Relaxed structures from a DFT study of interstitial Ni in BeO (P63mc)

They can include metastable forms and reference structures, such as a clean host or a free molecule. Learned potentials proposed many of the starting structures, and made any amorphous part.

A periodic cell (Be52NiO52, charge +1, net moment 1 μB), relaxed in r2SCAN:
105
Lattice="6.7271 6.991 0 -2.6908 9.3213 0 4.0363 2.3303 8.741" pbc="T T T"
Be 2.694 6.225 0.002
Be 1.386 8.552 0.002
Be 4.031 8.558 0.004
Be 0.049 10.896 0
Be 2.705 10.883 0.004
Be 5.384 10.889 0.001
Be 1.353 13.204 0.005
Ni 6.34 6.746 0.658
O 1.351 3.894 1.648
O -0.004 6.217 1.641
O 2.684 6.214 1.645
O -1.358 8.546 1.647
O 1.346 8.548 1.65
O 5.383 10.886 1.646
O 4.025 3.886 1.653
O 4.04 8.548 1.654
O 6.744 8.579 1.662
O 0.008 10.876 1.657
O 2.691 10.879 1.654
O 4.028 13.213 1.65
O 5.302 6.187 2.086
Be 2.69 3.111 2.185
Be 1.343 5.447 2.18
Be 0.009 7.753 2.179
Be 2.692 7.761 2.184
Be -1.318 10.125 2.216
Be 1.354 10.099 2.185
Be 4.04 10.109 2.182
Be 6.728 10.132 2.187
Be 2.681 12.432 2.181
Be 5.381 12.432 2.183
Be 3.977 5.416 2.258
Be 5.3 7.787 2.33
Be 3.98 14.673 2.34
O 1.335 5.448 3.828
O 0.004 7.765 3.817
O 2.699 7.766 3.829
O 4.039 10.105 3.828
O 6.732 10.112 3.827
O 2.694 12.438 3.829
O 5.384 12.426 3.832
O 2.687 3.091 3.855
O 3.977 5.41 3.917
O 5.372 7.821 3.92
O 8.074 7.767 3.859
O 1.342 10.102 3.85
O 4.066 14.728 3.919
Be 1.336 3.904 4.348
Be 1.352 8.524 4.34
Be -0.001 10.872 4.348
Be 2.71 10.89 4.335
Be 4.039 3.881 4.373
Be 2.671 6.214 4.391
Be 5.363 6.213 4.36
Be 4.019 8.565 4.398
Be 6.717 8.576 4.375
Be 5.388 10.88 4.361
Be 4.051 13.184 4.398
Be 6.724 13.204 4.364
Be 5.397 15.513 4.373
O 4.061 3.891 6.015
O 2.688 6.22 6.037
O 5.391 6.224 6.026
O 1.354 8.519 5.98
O 4.022 8.554 6.036
O 6.71 8.564 6.009
O 2.729 10.887 5.981
O 5.399 10.881 6.014
O 8.069 10.898 5.994
O 4.057 13.196 6.028
O 6.732 13.211 6.019
O 5.385 15.514 6.005
O 9.411 8.536 6.112
Be 1.461 10.038 6.429
Be 2.696 3.217 6.462
Be 4.051 5.466 6.533
Be 7.941 7.693 6.469
Be 4.075 10.1 6.531
Be 6.734 10.114 6.55
Be 2.723 12.438 6.522
Be 6.734 14.751 6.549
Be 2.693 7.76 6.561
Be 5.366 7.774 6.551
Be 5.401 12.429 6.559
Be 8.07 12.447 6.558
Be 4.034 14.745 6.551
Be 9.341 8.464 7.831
O 8.153 17.031 8.05
O 8.02 7.733 8.121
O 9.4 10.148 8.101
O 6.741 5.441 8.207
O 4.057 5.479 8.191
O 2.698 7.771 8.209
O 5.391 7.78 8.202
O 4.095 10.095 8.186
O 6.75 10.103 8.202
O 5.409 12.432 8.211
O 8.081 12.436 8.21
O 2.761 12.46 8.164
O 6.736 14.768 8.202
Be 4.125 4 8.688
Be 5.409 6.243 8.738
Be 4.05 8.536 8.738
Be 2.838 10.885 8.654
Be 8.08 15.522 8.735

A periodic cell (Be52NiO52, charge +3, net moment 1 μB), relaxed in HSE06:
105
Lattice="6.7271 6.991 0 -2.6908 9.3213 0 4.0363 2.3303 8.741" pbc="T T T"
Be 1.373 3.931 0.021
Be 0 6.2 0.008
Be 2.682 6.225 0.01
Be 1.362 8.545 0.017
Be 2.691 10.863 0.025
Be 5.354 10.921 0.02
Be 1.341 13.175 0.015
Be 4.025 13.154 0.037
Be 4 8.562 0.06
Be 0.044 10.874 0.07
Ni 4.038 16.165 0.654
O -0.006 6.229 1.647
O 2.71 6.223 1.647
O 1.352 3.899 1.664
O 4.044 3.894 1.662
O 1.328 8.55 1.661
O 4.038 8.555 1.683
O 6.731 8.571 1.654
O 0.001 10.878 1.704
O 2.686 10.874 1.681
O 5.38 10.889 1.665
O 4.03 13.212 1.682
O 5.477 6.256 1.819
O -1.443 8.588 1.833
Be 2.695 3.133 2.206
Be 4.015 5.431 2.182
Be 1.351 5.458 2.193
Be 0.016 7.749 2.185
Be 2.68 7.766 2.198
Be 1.356 10.093 2.212
Be 4.036 10.118 2.209
Be 6.731 10.181 2.218
Be 2.686 12.422 2.203
Be 5.388 12.437 2.206
Be 5.316 7.831 2.319
Be -1.288 10.16 2.334
Be 4.031 14.655 2.395
O 1.345 5.447 3.838
O 4.045 5.453 3.832
O -0.013 7.768 3.829
O 2.688 7.769 3.833
O 6.735 10.111 3.839
O 2.697 3.115 3.871
O 5.38 7.792 3.891
O 8.078 7.794 3.925
O 1.342 10.108 3.905
O 4.036 10.105 3.868
O 2.693 12.422 3.875
O 5.384 12.433 3.851
O 4.031 14.724 3.953
Be 4.044 3.914 4.342
Be 1.337 8.507 4.347
Be 2.709 10.877 4.324
Be 1.341 3.91 4.367
Be 2.685 6.221 4.366
Be 5.378 6.221 4.412
Be 4.017 8.541 4.384
Be 6.708 8.58 4.405
Be -0.003 10.9 4.366
Be 5.4 10.891 4.368
Be 4.053 13.178 4.421
Be 6.728 13.204 4.381
Be 5.386 15.512 4.403
O 4.042 3.92 6.017
O 2.683 6.219 6.02
O 5.387 6.219 6.047
O 1.332 8.501 5.994
O 4.028 8.518 6.017
O 6.694 8.56 6.03
O 5.424 10.879 6.013
O 8.086 10.886 6.036
O 6.724 13.196 6.039
O 5.372 15.499 6.034
O 9.399 8.55 6.149
O 2.712 10.869 6.148
O 4.034 13.182 6.07
Be 1.344 10.002 6.368
Be 2.704 3.203 6.451
Be 4.03 5.505 6.532
Be 7.914 7.678 6.492
Be 4.195 10.015 6.482
Be 2.678 12.504 6.457
Be 2.684 7.75 6.56
Be 5.366 7.759 6.575
Be 6.75 10.108 6.575
Be 5.4 12.42 6.582
Be 8.07 12.445 6.571
Be 4.025 14.738 6.584
Be 6.716 14.724 6.574
Be 9.309 8.459 7.857
Be 2.798 10.78 7.857
O 8.012 7.719 8.143
O 4.105 10.062 8.139
O 8.068 17.033 8.098
O 6.709 5.403 8.239
O 4.033 5.537 8.187
O 2.674 7.786 8.214
O 5.386 7.78 8.218
O 6.757 10.104 8.224
O 9.486 10.06 8.239
O 2.625 12.38 8.248
O 5.372 12.419 8.236
O 8.085 12.416 8.232
O 6.725 14.745 8.227
Be 4.038 4.133 8.705

A periodic cell (Be52NiO52, charge +2, net moment 2 μB), relaxed in HSE06:
105
Lattice="6.7271 6.991 0 -2.6908 9.3213 0 4.0363 2.3303 8.741" pbc="T T T"
Be 1.352 3.874 0.004
Be 0.017 6.165 0.001
Be 2.65 6.209 0.002
Be 1.391 8.543 0.001
Be 4.014 8.572 0.01
Be 0.03 10.881 0.015
Be 2.693 10.874 0.004
Be 5.369 10.879 0.001
Be 1.318 13.156 0.005
Be 4.029 13.165 0.019
Ni 6.727 7.228 0.639
O 1.344 3.878 1.649
O 0 6.214 1.643
O 2.689 6.213 1.649
O 5.368 6.216 1.641
O -1.334 8.545 1.639
O 1.349 8.543 1.645
O 5.388 10.874 1.641
O 4.03 3.884 1.657
O 4.039 8.552 1.655
O 0 10.876 1.667
O 2.691 10.877 1.655
O 4.031 13.194 1.658
O 6.73 8.554 1.923
Be 2.685 3.114 2.195
Be 1.341 5.433 2.182
Be 3.994 5.423 2.198
Be 0.043 7.746 2.199
Be 2.686 7.77 2.187
Be 1.359 10.092 2.189
Be 4.04 10.113 2.188
Be 6.726 10.125 2.213
Be 2.68 12.417 2.192
Be 5.392 12.416 2.187
Be 4.038 14.683 2.241
Be 5.31 7.851 2.336
Be -1.275 10.169 2.341
O 1.344 5.44 3.824
O 4.034 5.432 3.847
O 0.002 7.763 3.83
O 2.684 7.773 3.828
O 1.35 10.094 3.837
O 4.042 10.096 3.835
O 5.384 12.428 3.828
O 4.038 14.756 3.834
O 2.697 3.108 3.863
O 5.351 7.763 3.904
O 8.1 7.756 3.913
O 6.728 10.12 3.863
O 2.684 12.43 3.857
Be 4.035 3.888 4.334
Be 2.669 6.229 4.348
Be 2.699 10.856 4.344
Be 1.331 3.901 4.362
Be 5.387 6.213 4.375
Be 1.342 8.54 4.365
Be 4.011 8.548 4.394
Be 6.722 8.563 4.385
Be 0.022 10.866 4.384
Be 5.386 10.882 4.372
Be 4.054 13.197 4.358
Be 6.727 13.201 4.367
Be 5.394 15.515 4.39
O 2.669 6.244 5.993
O 5.404 6.226 6.005
O 4.029 8.534 6.027
O 9.413 8.524 6.027
O 1.335 8.551 6.024
O 6.723 8.554 6.026
O 2.702 10.847 6.007
O 5.386 10.878 6.02
O 8.06 10.886 6.008
O 4.057 13.198 6
O 6.73 13.206 6.019
O 5.377 15.511 6.023
O 4.038 3.894 6.133
Be 2.788 12.369 6.444
Be 2.595 3.059 6.452
Be 4.03 5.604 6.466
Be 8.033 7.732 6.511
Be 1.347 10.085 6.513
Be 4.075 10.07 6.513
Be 8.063 12.441 6.55
Be 2.672 7.787 6.556
Be 5.388 7.779 6.553
Be 6.72 10.102 6.553
Be 5.404 12.424 6.555
Be 4.042 14.745 6.553
Be 6.725 14.75 6.558
Be 4.04 4.003 7.802
O 4.031 5.498 8.123
O 9.382 10.095 8.128
O 2.733 12.415 8.125
O 6.715 5.408 8.206
O 5.379 7.747 8.204
O 7.993 7.705 8.17
O 2.679 7.776 8.209
O 4.118 10.042 8.17
O 6.747 10.091 8.21
O 5.386 12.422 8.213
O 8.074 12.43 8.204
O 6.722 14.761 8.215
O 8.072 17.112 8.213
Be 9.246 8.397 8.641
Be 2.862 10.724 8.645

A periodic cell (Be52NiO52, charge +1, net moment 1 μB), relaxed in HSE06:
105
Lattice="6.7271 6.991 0 -2.6908 9.3213 0 4.0363 2.3303 8.741" pbc="T T T"
Be 1.352 3.877 0.004
Be 2.693 10.861 0.004
Be 5.379 10.865 0.004
Be 1.331 13.167 0
Ni 6.746 7.434 0.662
O -0.003 6.216 1.641
O 2.691 6.213 1.647
O -1.346 8.549 1.642
O 1.344 8.542 1.642
O 5.386 10.882 1.647
O 4.028 13.195 1.649
O 1.342 3.89 1.653
O 4.027 3.875 1.654
O 5.36 6.194 1.654
O 4.042 8.546 1.652
O -0.01 10.875 1.659
O 2.691 10.87 1.654
O 6.718 8.624 2.095
Be 2.681 3.111 2.189
Be 1.344 5.443 2.177
Be 4.014 5.426 2.188
Be 0.014 7.761 2.182
Be 2.688 7.769 2.178
Be 1.349 10.091 2.179
Be 4.045 10.104 2.185
Be 2.683 12.418 2.183
Be 5.382 12.428 2.179
Be 4.028 14.722 2.203
Be 5.328 7.835 2.335
Be -1.302 10.172 2.345
Be 6.722 10.16 2.264
O 1.346 5.448 3.824
O 4.03 5.424 3.849
O -0.003 7.758 3.825
O 2.685 7.771 3.823
O 1.35 10.089 3.825
O 4.045 10.094 3.833
O 2.683 12.428 3.849
O 5.379 12.435 3.825
O 4.037 14.761 3.828
O 2.693 3.107 3.86
O 5.333 7.75 3.924
O 8.113 7.746 3.929
O 6.724 10.167 3.917
Be 4.033 3.883 4.34
Be 2.674 6.227 4.344
Be 2.697 10.851 4.338
Be 4.052 13.208 4.345
Be 1.336 3.912 4.378
Be 5.385 6.207 4.374
Be 1.339 8.532 4.354
Be 4.01 8.545 4.398
Be 6.721 8.568 4.359
Be 0.024 10.861 4.385
Be 5.375 10.894 4.391
Be 6.726 13.202 4.362
Be 5.392 15.513 4.39
O 2.673 6.235 5.989
O 5.406 6.221 6.007
O 1.335 8.525 6.001
O 4.027 8.534 6.034
O 6.729 8.55 6.026
O 9.421 8.519 6.016
O 2.696 10.835 5.983
O 5.371 10.877 6.037
O 8.063 10.887 6.014
O 4.063 13.203 5.983
O 6.729 13.196 6.017
O 5.38 15.51 6.029
O 4.04 3.892 6.113
Be 2.795 12.358 6.437
Be 4.035 5.584 6.465
Be 8.052 7.739 6.53
Be 9.328 10.043 6.468
Be 1.345 10.058 6.516
Be 4.053 10.072 6.536
Be 2.675 7.775 6.554
Be 5.394 7.778 6.552
Be 6.717 10.098 6.552
Be 5.398 12.424 6.556
Be 8.067 12.434 6.553
Be 4.044 14.744 6.554
Be 6.724 14.741 6.555
Be 4.059 3.981 7.818
O 4.04 5.493 8.115
O 9.366 10.088 8.098
O 2.771 12.393 8.059
O 6.718 5.412 8.205
O 2.69 7.749 8.203
O 8.044 7.724 8.188
O 5.388 7.753 8.204
O 4.07 10.054 8.186
O 6.734 10.091 8.207
O 5.389 12.418 8.21
O 8.078 12.423 8.204
O 6.719 14.735 8.208
O 8.074 17.009 8.158
Be 9.36 8.415 8.679
Be 4.047 8.507 8.738
Be 6.716 8.537 8.739
Be 2.752 10.744 8.656
Be 5.398 10.865 8.738
Be 8.062 10.882 8.739
Be 4.053 13.197 8.738
Be 8.069 15.48 8.738

A periodic cell (Be52NiO52), relaxed in HSE06:
105
Lattice="6.7271 6.991 0 -2.6908 9.3213 0 4.0363 2.3303 8.741" pbc="T T T"
O 4.972 6.398 1.533
O -0.937 8.726 1.54
O 1.348 3.914 1.64
O 4.042 3.916 1.642
O -0.027 6.22 1.641
O 2.594 6.225 1.638
O 1.428 8.551 1.641
O 4.007 8.637 1.64
O 6.744 8.642 1.613
O 2.676 10.872 1.642
O 5.397 10.868 1.639
O 0.06 10.97 1.644
Ni 4.036 15.833 1.558
O 4.028 13.029 1.667
Be 2.701 3.158 2.177
Be 1.31 5.451 2.178
Be 3.927 5.461 2.174
Be 0.102 7.775 2.175
Be 2.71 7.78 2.171
Be 5.279 7.862 2.208
Be 1.358 10.097 2.17
Be 4.027 10.136 2.18
Be 6.742 10.129 2.173
Be -1.224 10.192 2.206
Be 2.637 12.37 2.187
Be 5.415 12.365 2.187
Be 4.028 14.29 2.492
O 2.691 3.123 3.83
O 1.336 5.443 3.833
O 4.027 5.442 3.828
O 0.007 7.76 3.827
O 2.699 7.769 3.828
O 5.371 7.779 3.838
O 8.089 7.777 3.839
O 1.344 10.095 3.827
O 4.037 10.107 3.835
O 6.733 10.103 3.825
O 2.681 12.415 3.844
O 5.386 12.412 3.845
O 4.034 14.653 3.978
Be 1.343 3.893 4.363
Be 4.03 3.893 4.367
Be 2.682 6.221 4.364
Be 5.364 6.216 4.373
Be 1.35 8.542 4.36
Be 4.027 8.552 4.373
Be 6.729 8.55 4.352
Be 0.011 10.889 4.371
Be 2.684 10.862 4.371
Be 5.392 10.861 4.372
Be 6.728 13.204 4.376
Be 5.401 15.532 4.37
Be 4.037 13.115 4.473
O 4.04 3.896 6.003
O 2.688 6.221 6.009
O 5.38 6.221 6.013
O 1.342 8.541 6.001
O 4.031 8.544 6.007
O 6.722 8.55 5.997
O 9.418 8.556 6.006
O 2.691 10.874 6.011
O 5.391 10.873 6.011
O 8.07 10.886 6.004
O 6.723 13.209 6.021
O 5.386 15.536 6.008
O 4.043 13.176 6.063
Be 2.69 3.127 6.529
Be 4.034 5.449 6.542
Be 2.685 7.773 6.545
Be 5.379 7.774 6.542
Be 8.062 7.769 6.523
Be 1.342 10.094 6.535
Be 4.047 10.093 6.532
Be 6.735 10.098 6.543
Be 8.072 12.437 6.545
Be 4.037 14.761 6.548
Be 2.682 12.429 6.554
Be 5.394 12.416 6.573
Be 6.727 14.763 6.55
O 8.033 7.761 8.15
O 4.037 5.462 8.179
O 6.727 5.453 8.192
O 2.686 7.774 8.195
O 5.37 7.774 8.185
O 4.075 10.085 8.158
O 6.742 10.102 8.19
O 9.41 10.141 8.155
O 5.388 12.429 8.21
O 8.071 12.449 8.191
O 2.7 12.464 8.171
O 6.72 14.765 8.2
O 8.069 17.07 8.156
Be 4.038 3.916 8.708
Be 5.38 6.23 8.725
Be 4.031 8.549 8.722
Be 6.705 8.551 8.727
Be 9.331 8.58 8.666
Be 2.777 10.904 8.675
Be 5.405 10.874 8.736
Be 8.072 10.901 8.727
Be 4.046 13.229 8.731
Be 6.726 13.213 8.732
Be 9.42 13.214 8.724
Be 8.068 15.541 8.725
Be 5.377 15.552 8.722

A periodic cell (Be52NiO52, charge -1, net moment 1 μB), relaxed in HSE06:
105
Lattice="6.7271 6.991 0 -2.6908 9.3213 0 4.0363 2.3303 8.741" pbc="T T T"
Be 2.689 6.216 0.023
Be 1.371 8.542 0.006
Be 2.69 10.896 0.008
Be 4.043 13.212 0.001
O 4.918 6.526 1.43
O 1.337 3.912 1.636
O 3.974 3.87 1.58
O -0.005 6.216 1.641
O 2.607 6.223 1.648
O 1.418 8.553 1.645
O -0.976 8.692 1.553
O 3.991 8.684 1.645
O 6.737 8.657 1.611
O 0.033 10.945 1.642
O 5.403 10.875 1.642
O 4.082 13.008 1.634
Ni 3.99 15.77 1.569
O 2.662 10.899 1.651
Be 2.68 3.145 2.16
Be 4.169 5.385 2.214
Be 1.343 5.456 2.175
Be 0.086 7.765 2.178
Be 2.716 7.764 2.165
Be 5.287 7.897 2.18
Be 1.355 10.105 2.169
Be 6.738 10.14 2.171
Be -1.259 10.16 2.193
Be 4.016 10.171 2.184
Be 5.422 12.392 2.185
Be 2.631 12.455 2.183
Be 3.706 14.225 2.545
O 2.693 3.121 3.824
O 1.334 5.441 3.837
O 0.022 7.756 3.832
O 2.701 7.774 3.831
O 5.374 7.78 3.829
O 8.089 7.773 3.835
O 1.344 10.093 3.829
O 4.042 10.109 3.843
O 6.736 10.101 3.827
O 3.999 5.451 3.884
O 2.688 12.394 3.879
O 5.396 12.405 3.854
O 4.082 14.656 4.024
Be 6.731 8.544 4.345
Be 1.348 3.895 4.357
Be 4.041 3.896 4.367
Be 2.676 6.225 4.366
Be 5.384 6.195 4.351
Be 1.355 8.54 4.355
Be 4.034 8.547 4.366
Be 0.01 10.888 4.359
Be 2.688 10.857 4.375
Be 5.396 10.863 4.373
Be 6.73 13.201 4.373
Be 5.407 15.517 4.363
Be 4.055 13.12 4.477
O 4.048 3.895 6.005
O 2.681 6.226 6.02
O 5.384 6.225 6.016
O 1.349 8.54 5.998
O 4.038 8.545 6.007
O 6.726 8.551 5.992
O 9.423 8.559 5.998
O 2.697 10.865 6.017
O 5.396 10.87 6.018
O 8.069 10.89 5.999
O 6.724 13.208 6.023
O 5.4 15.538 6.014
O 4.05 13.165 6.074
Be 2.695 3.136 6.515
Be 4.038 5.454 6.536
Be 2.692 7.774 6.548
Be 5.386 7.772 6.543
Be 8.067 7.768 6.517
Be 1.347 10.09 6.533
Be 4.051 10.091 6.541
Be 6.74 10.096 6.549
Be 4.039 14.758 6.535
Be 2.685 12.422 6.556
Be 5.399 12.414 6.582
Be 8.072 12.441 6.553
Be 6.734 14.764 6.553
O 8.036 7.759 8.13
O 9.415 10.169 8.123
O 8.075 17.067 8.142
O 6.718 5.443 8.173
O 4.04 5.465 8.176
O 2.701 7.776 8.187
O 5.382 7.775 8.185
O 4.076 10.087 8.165
O 6.748 10.104 8.194
O 5.391 12.429 8.218
O 2.699 12.457 8.174
O 8.07 12.458 8.196
O 6.724 14.766 8.193
Be 9.328 8.61 8.64
Be 4.038 3.914 8.71
Be 5.382 6.231 8.723
Be 4.043 8.548 8.731
Be 2.76 10.897 8.695
Be 8.073 10.908 8.737
Be 4.04 13.224 8.733
Be 9.425 13.221 8.731
Be 5.365 15.546 8.702

A periodic cell (Be52NiO52, charge -2), relaxed in HSE06:
105
Lattice="6.7271 6.991 0 -2.6908 9.3213 0 4.0363 2.3303 8.741" pbc="T T T"
Be 1.344 8.513 0.026
Be 4.051 8.515 0.013
Be 0.002 10.884 0.011
Be 5.382 10.867 0.011
Be 4.102 13.182 0.025
Be 2.729 10.763 0.142
O 4.045 3.877 1.64
O 0.003 6.206 1.637
O 2.689 6.207 1.638
O 5.374 6.217 1.618
O -1.346 8.56 1.635
O 6.718 8.561 1.631
O 1.325 3.896 1.658
O 1.348 8.521 1.669
O 4.044 8.534 1.66
O 2.705 10.819 1.736
O 0.006 10.876 1.652
O 5.374 10.878 1.666
O 4.072 13.214 1.671
Be 2.7 3.126 2.155
Be 1.345 5.438 2.184
Be 4.037 5.416 2.161
Be 2.701 7.75 2.188
Be -0.006 7.754 2.177
Be 5.388 7.763 2.183
Be -1.348 10.129 2.154
Be 1.335 10.084 2.2
Be 4.053 10.081 2.233
Be 6.724 10.112 2.193
Be 2.689 12.431 2.162
Be 5.391 12.436 2.207
Be 4.021 14.761 2.157
O 2.688 3.131 3.809
O 1.353 5.444 3.82
O 4.016 5.439 3.802
O -0.006 7.737 3.777
O 2.72 7.762 3.812
O 5.391 7.794 3.815
O 8.056 7.849 3.755
O 1.349 10.127 3.814
O 6.715 10.138 3.835
O 2.674 12.436 3.81
O 5.377 12.444 3.84
O 3.976 14.752 3.754
O 4.043 10.11 3.862
Be 1.383 8.572 4.347
Be 5.242 15.616 4.285
Be 1.35 3.898 4.366
Be 4.028 3.905 4.354
Be 2.692 6.218 4.372
Be 5.354 6.234 4.414
Be 4.051 8.554 4.392
Be 6.713 8.584 4.377
Be -0.007 10.896 4.355
Be 2.687 10.903 4.376
Be 5.375 10.913 4.409
Be 4.006 13.23 4.35
Be 6.737 13.214 4.395
O 4.814 15.867 5.772
O 1.667 8.683 5.944
Ni 6.618 15.722 5.933
O 4.016 3.925 6.011
O 2.651 6.222 6.022
O 5.155 6.325 5.965
O 4.076 8.605 6.024
O 6.662 8.708 6.017
O 9.416 8.669 5.991
O 5.349 10.931 6.046
O 8.091 10.868 6.018
O 2.699 10.952 6.022
O 6.811 12.999 6.013
O 3.959 13.202 5.954
Be 2.697 3.151 6.548
Be 4.021 5.481 6.539
Be 5.376 7.774 6.525
Be 7.954 7.881 6.536
Be 2.674 12.489 6.535
Be 2.763 7.774 6.551
Be 1.389 10.15 6.559
Be 4.035 10.139 6.55
Be 6.693 10.184 6.564
Be 8.118 12.38 6.566
Be 5.333 12.549 6.592
Be 4.523 14.591 6.688
Be 6.435 14.2 6.998
O 4.008 5.438 8.213
O 2.738 7.754 8.211
O 5.388 7.776 8.204
O 8.062 7.766 8.185
O 4.032 10.096 8.215
O 6.733 10.097 8.226
O 9.425 10.089 8.206
O 2.686 12.435 8.205
O 8.097 12.376 8.242
O 8.088 17.083 8.214
O 6.634 5.432 8.285
O 5.388 12.37 8.305
O 6.891 14.611 8.459
Be 5.418 15.43 8.563
Be 4.034 3.894 8.729
Be 5.354 6.221 8.727
Be 4.056 8.54 8.731
Be 6.729 8.526 8.734
Be 9.413 8.523 8.712
Be 2.694 10.887 8.734

A periodic cell (Be52NiO52, charge +4), relaxed in HSE06:
105
Lattice="6.7271 6.991 0 -2.6908 9.3213 0 4.0363 2.3303 8.741" pbc="T T T"
Be 3.991 8.601 0.05
Be 2.689 10.874 0.008
Be 1.311 13.15 0.002
Be 0.058 10.901 0.056
Be 4.024 13.115 0.057
Ni 6.726 7.135 0.618
O 1.344 3.871 1.644
O -0.003 6.219 1.643
O 2.688 6.213 1.649
O 5.451 6.29 1.584
O 1.35 8.54 1.649
O -1.421 8.618 1.581
O 5.389 10.874 1.637
O 4.03 3.891 1.664
O 4.034 8.559 1.67
O 0.01 10.876 1.685
O 2.691 10.879 1.661
O 4.029 13.198 1.671
O 6.731 8.455 1.815
Be 2.682 3.106 2.203
Be 1.334 5.423 2.187
Be 3.882 5.365 2.236
Be 0.169 7.674 2.247
Be 2.695 7.773 2.204
Be 1.372 10.093 2.204
Be 4.036 10.122 2.202
Be 6.724 10.18 2.181
Be 2.679 12.409 2.204
Be 5.392 12.415 2.201
Be 5.275 7.853 2.346
Be -1.239 10.164 2.35
Be 4.036 14.653 2.274
O 1.34 5.434 3.823
O 4.036 5.437 3.831
O 0 7.763 3.823
O 2.679 7.773 3.834
O 1.351 10.094 3.848
O 4.043 10.097 3.839
O 6.732 10.085 3.809
O 5.385 12.423 3.832
O 4.038 14.752 3.836
O 2.7 3.11 3.87
O 5.359 7.765 3.89
O 8.094 7.757 3.9
O 2.685 12.431 3.87
Be 4.04 3.893 4.304
Be 2.705 10.849 4.336
Be 1.327 3.896 4.351
Be 2.657 6.238 4.36
Be 5.392 6.219 4.381
Be 1.346 8.544 4.378
Be 4.009 8.549 4.399
Be 6.719 8.554 4.397
Be 0.02 10.861 4.374
Be 5.387 10.872 4.366
Be 4.062 13.192 4.368
Be 6.722 13.19 4.384
Be 5.391 15.513 4.396
O 5.404 6.229 6.001
O 2.662 6.25 5.995
O 4.028 8.533 6.024
O 9.409 8.529 6.034
O 1.33 8.566 6.041
O 6.722 8.556 6.021
O 2.706 10.85 6.019
O 5.402 10.876 6.012
O 8.071 10.881 6.015
O 4.043 13.191 6.023
O 6.727 13.209 6.027
O 5.374 15.508 6.02
O 4.038 3.892 6.146
Be 2.76 12.376 6.344
Be 2.621 3.068 6.353
Be 4.028 5.646 6.473
Be 8.014 7.722 6.499
Be 1.348 10.101 6.451
Be 4.1 10.063 6.498
Be 2.67 7.797 6.557
Be 5.387 7.783 6.551
Be 6.729 10.1 6.555
Be 5.405 12.419 6.559
Be 8.06 12.446 6.553
Be 4.039 14.746 6.557
Be 6.719 14.751 6.562
Be 4.04 4.039 7.786
O 4.027 5.515 8.122
O 6.708 5.397 8.213
O 5.378 7.748 8.204
O 7.969 7.693 8.162
O 2.67 7.795 8.216
O 4.148 10.036 8.161
O 6.773 10.093 8.216
O 9.452 10.086 8.232
O 2.659 12.409 8.236
O 5.372 12.42 8.222
O 8.075 12.429 8.21
O 6.722 14.771 8.225
O 8.071 17.199 8.256
Be 9.194 8.398 8.579
Be 2.915 10.72 8.591
Be 5.391 6.212 8.734
Be 4.057 8.49 8.733
Be 6.675 8.541 8.736
Be 5.444 10.873 8.74
Be 9.401 13.218 8.737

A periodic cell (Be52NiO52, charge +4), relaxed in DD-RSH-CAM:
105
Lattice="6.7271 6.991 0 -2.6908 9.3213 0 4.0363 2.3303 8.741" pbc="T T T"
Be 1.408 8.542 0.001
Be 2.688 10.872 0.009
Be 3.993 8.599 0.055
Be 0.054 10.901 0.058
Be 4.025 13.106 0.061
Ni 6.726 7.136 0.629
O 1.342 3.866 1.643
O 0 6.216 1.647
O 5.467 6.298 1.571
O -1.441 8.628 1.569
O 5.39 10.872 1.639
O 4.025 3.887 1.664
O 2.686 6.209 1.653
O 1.353 8.536 1.653
O 4.034 8.558 1.677
O 0.009 10.873 1.688
O 2.691 10.879 1.662
O 4.029 13.198 1.671
O 6.73 8.438 1.797
Be 2.679 3.101 2.199
Be 1.332 5.416 2.187
Be 3.865 5.353 2.241
Be 2.699 7.771 2.206
Be 1.373 10.091 2.205
Be 4.035 10.122 2.203
Be 6.723 10.182 2.189
Be 2.678 12.407 2.201
Be 5.393 12.414 2.204
Be 0.19 7.66 2.257
Be 5.28 7.854 2.343
Be -1.245 10.165 2.346
Be 4.036 14.653 2.273
O 1.339 5.434 3.824
O 4.033 5.434 3.83
O 0.006 7.761 3.825
O 2.681 7.771 3.836
O 1.352 10.093 3.849
O 4.043 10.096 3.84
O 6.731 10.087 3.812
O 5.386 12.423 3.834
O 4.04 14.753 3.833
O 2.7 3.11 3.869
O 5.359 7.766 3.884
O 8.095 7.757 3.894
O 2.684 12.43 3.868
Be 4.039 3.891 4.284
Be 2.707 10.849 4.334
Be 1.326 3.896 4.35
Be 2.654 6.237 4.363
Be 5.391 6.22 4.377
Be 1.35 8.544 4.379
Be 4.011 8.548 4.399
Be 6.719 8.557 4.395
Be 0.019 10.859 4.369
Be 5.387 10.873 4.368
Be 4.063 13.192 4.364
Be 6.723 13.188 4.388
Be 5.395 15.513 4.393
O 5.402 6.231 5.996
O 2.665 6.253 5.997
O 4.03 8.536 6.024
O 9.409 8.531 6.029
O 1.331 8.57 6.043
O 6.722 8.555 6.019
O 2.706 10.854 6.019
O 5.403 10.874 6.015
O 8.073 10.879 6.014
O 4.041 13.192 6.017
O 6.727 13.207 6.032
O 5.372 15.509 6.017
O 4.037 3.887 6.165
Be 2.622 3.069 6.343
Be 2.759 12.379 6.333
Be 1.347 10.106 6.441
Be 4.028 5.652 6.472
Be 8.012 7.722 6.496
Be 5.388 7.784 6.549
Be 4.102 10.063 6.498
Be 2.671 7.8 6.557
Be 6.731 10.1 6.556
Be 5.402 12.419 6.559
Be 8.062 12.445 6.553
Be 4.037 14.746 6.553
Be 6.719 14.753 6.561
Be 4.039 4.044 7.788
O 4.027 5.52 8.111
O 6.708 5.397 8.212
O 7.974 7.697 8.161
O 2.67 7.796 8.218
O 5.378 7.75 8.204
O 4.143 10.04 8.163
O 6.773 10.094 8.22
O 5.369 12.42 8.225
O 8.076 12.427 8.213
O 6.723 14.771 8.226
O 9.472 10.086 8.251
O 2.637 12.409 8.256
O 8.072 17.232 8.271
Be 9.193 8.403 8.574
Be 2.917 10.727 8.588
Be 5.39 6.213 8.731
Be 4.059 8.491 8.734
Be 6.674 8.54 8.737
Be 9.402 13.216 8.736
Be 5.346 15.481 8.74
